Relaxed structures: WTi3Si2Ge2

In WTi3Si2Ge2, every Ti atom was replaced by V, Zr or Ta. Each began in the structure of WTi3Si2Ge2, and the atoms and the lattice relaxed within its symmetry.

WV3Si2Ge2 (Pm), relaxed in PBEsol (GPAW):
{"group": "Pm", "cell": {"a": 4.858, "b": 2.977, "c": 7.709, "beta": 90.2}, "sites": [["Ge", "1a", 0.3727, 0, 0.255], ["Ge", "1b", 0.8851, 0.5, 0.7464], ["Si", "1a", 0.3596, 0, 0.7461], ["Si", "1b", 0.866, 0.5, 0.2526], ["V", "1a", 0.0257, 0, 0.4949], ["V", "1a", 0.0276, 0, 0.0054], ["V", "1b", 0.5292, 0.5, 0.5053], ["W", "1b", 0.5281, 0.5, 0.9943]]}

WZr3Si2Ge2 (Pm), relaxed in PBEsol (GPAW):
{"group": "Pm", "cell": {"a": 5.213, "b": 3.759, "c": 7.364, "beta": 110.54}, "sites": [["Ge", "1a", 0.3251, 0, 0.7996], ["Ge", "1b", 0.0883, 0.5, 0.206], ["Si", "1a", 0.8098, 0, 0.2785], ["Si", "1b", 0.5716, 0.5, 0.7151], ["W", "1b", 0.5042, 0.5, 0.079], ["Zr", "1a", 0.4165, 0, 0.4328], ["Zr", "1a", 0.9092, 0, 0.9265], ["Zr", "1b", 0.9693, 0.5, 0.5625]]}

WTa3Si2Ge2 (Pm), relaxed in PBEsol (GPAW):
{"group": "Pm", "cell": {"a": 5.354, "b": 3.009, "c": 7.862, "beta": 90.07}, "sites": [["Ge", "1a", 0.386, 0, 0.244], ["Ge", "1b", 0.8797, 0.5, 0.7518], ["Si", "1a", 0.3515, 0, 0.7576], ["Si", "1b", 0.8377, 0.5, 0.247], ["Ta", "1a", 0.0354, 0, 0.0133], ["Ta", "1a", 0.0363, 0, 0.4866], ["Ta", "1b", 0.5336, 0.5, 0.5127], ["W", "1b", 0.5339, 0.5, 0.9869]]}

WZr3Si2Ge2 (Pm), held on the lattice of WTi3Si2Ge2, relaxed in r2SCAN (VASP):
{"group": "Pm", "cell": {"a": 4.924, "b": 3.053, "c": 8.174, "beta": 90.34}, "sites": [["Ge", "1a", 0.417, 0, 0.2384], ["Ge", "1b", 0.9038, 0.5, 0.7516], ["Si", "1a", 0.3633, 0, 0.7633], ["Si", "1b", 0.829, 0.5, 0.2461], ["W", "1b", 0.5234, 0.5, 0.9875], ["Zr", "1a", 0.0202, 0, 0.4847], ["Zr", "1a", 0.0227, 0, 0.0147], ["Zr", "1b", 0.5147, 0.5, 0.5137]]}

WZr3Si2Ge2 (Pm), held on the lattice of WTi3Si2Ge2, relaxed in PBEsol (GPAW):
{"group": "Pm", "cell": {"a": 4.901, "b": 3.003, "c": 8.19, "beta": 90.29}, "sites": [["Ge", "1a", 0.4017, 0, 0.2396], ["Ge", "1b", 0.8841, 0.5, 0.7519], ["Si", "1a", 0.3757, 0, 0.7625], ["Si", "1b", 0.8442, 0.5, 0.2463], ["W", "1b", 0.5242, 0.5, 0.9934], ["Zr", "1a", 0.0231, 0, 0.4917], ["Zr", "1a", 0.0242, 0, 0.0078], ["Zr", "1b", 0.5167, 0.5, 0.5068]]}
